Hexagonal Ho3MnCrSe7 from first principles

The starting structure is that of Y3MnAlS7 (P63), with Y replaced by Ho, Al replaced by Cr, and S replaced by Se.

VASP relaxed the atoms and the lattice in PBE, with PBE PAW potentials (Cr_pv, Mn_pv, Se, Ho_3), a 520 eV cutoff, Gaussian smearing of 0.05 eV and 3×3×4 k-points along the computed cell's own vectors. The spins are collinear and spin–orbit coupling is left out, so no moment has an orbital part. An atom's moment is the part within a sphere round it, so the atoms' moments needn't add up to the cell's. In a test, such moments on V to Ni lay typically 0.2 to 0.4 μB from measured ordered moments. In a test, a search of spin orders like the one below ended with antiparallel spins for three in four known antiferromagnets, and with parallel ones for seven in eight ferromagnets.

Computing times, on virtual CPUs of a shared Intel Xeon server
Method | k-points | Work | Runs | Total CPU time
PBE (VASP) | 3×3×4 | 1 cell of 24 atoms, relaxed | 6 | 8.1 h
A total includes any relaxation, mostly from another method's geometry, and further runs for band edges, spin states, other properties or references, whose cells and meshes can differ.

A machine-learned potential finds that the relaxed structure, once disturbed, distorts and gains about 7 meV per atom or more. The 4f electrons of Ho are frozen in the core, as in Ho³⁺, so no computed moment includes theirs. By Hund's rules the free ion has 10 μB, from spin and orbit together, and a crystal's field can lower that. The PBE formation energy is against the pure elements, each relaxed by the same method. It includes the fitted corrections of Wang et al. (2021) that the Materials Project uses: −0.472 eV for each Se. In a test on known compounds, such values lay typically 0.05 eV per atom from measured enthalpies, and over 0.18 in one case of ten. It doesn't show whether the crystal is stable against other compounds.

The crystal is hexagonal (P63). Its 24-atom cell in JSON:
{"lattice_angstrom": [[9.9382, 0.0, 0.0], [-4.9691, 8.6068, 0.0], [0.0, 0.0, 6.6551]], "species": ["Cr", "Cr", "Mn", "Mn", "Se", "Se", "Se", "Se", "Se", "Se", "Se", "Se", "Se", "Se", "Se", "Se", "Se", "Se", "Ho", "Ho", "Ho", "Ho", "Ho", "Ho"], "fractional": [[0.3333, 0.6667, 0.6562], [0.6667, 0.3333, 0.1562], [0.0, 0.0, 0.054], [0.0, 0.0, 0.554], [0.11, 0.2473, 0.8252], [0.1373, 0.89, 0.8252], [0.7527, 0.8627, 0.8252], [0.89, 0.7527, 0.3252], [0.8627, 0.11, 0.3252], [0.2473, 0.1373, 0.3252], [0.4324, 0.5216, 0.4882], [0.0893, 0.5676, 0.4882], [0.4784, 0.9107, 0.4882], [0.5676, 0.4784, 0.9882], [0.9107, 0.4324, 0.9882], [0.5216, 0.0893, 0.9882], [0.3333, 0.6667, 0.0251], [0.6667, 0.3333, 0.5251], [0.1603, 0.3806, 0.2295], [0.2203, 0.8397, 0.2295], [0.6194, 0.7797, 0.2295], [0.8397, 0.6194, 0.7295], [0.7797, 0.1603, 0.7295], [0.3806, 0.2203, 0.7295]]}

Spin moments in μB, without the 4f electrons of Ho, in the same order of atoms:
PBE: 2.79 −2.79 4.09 −4.09 0.01 0.01 0.01 −0.01 −0.01 −0.01 −0.04 −0.04 −0.04 0.04 0.04 0.04 0.01 −0.01 0.00 0.00 0.00 0.00 0.00 0.00

Property | Method and value
Net spin moment of the 24-atom cell, without the 4f electrons of Ho | PBE gives 0.00 μB
Formation energy | PBE gives −1.520 eV/atom
Volume | PBE gives 23.72 Å³ per atom

In PBE the state given has antiparallel spins that cancel, and a gap at the computed k-points. Its spins started with sizes of 4 μB on Cr and 5 μB on Mn. The crystal was first relaxed from a start with parallel spins, and two other patterns of signs were then tried at that geometry. The lower lay 50 meV per atom of Cr or Mn below the first state, so it was relaxed in its turn and is the one given. The first had parallel spins, with a net moment of 15.99 μB for this cell. An order that wasn't tried may lie lower. The relaxation kept the symmetry of the atoms and their starting spins. Any distortions of under 0.02 Å were then averaged out.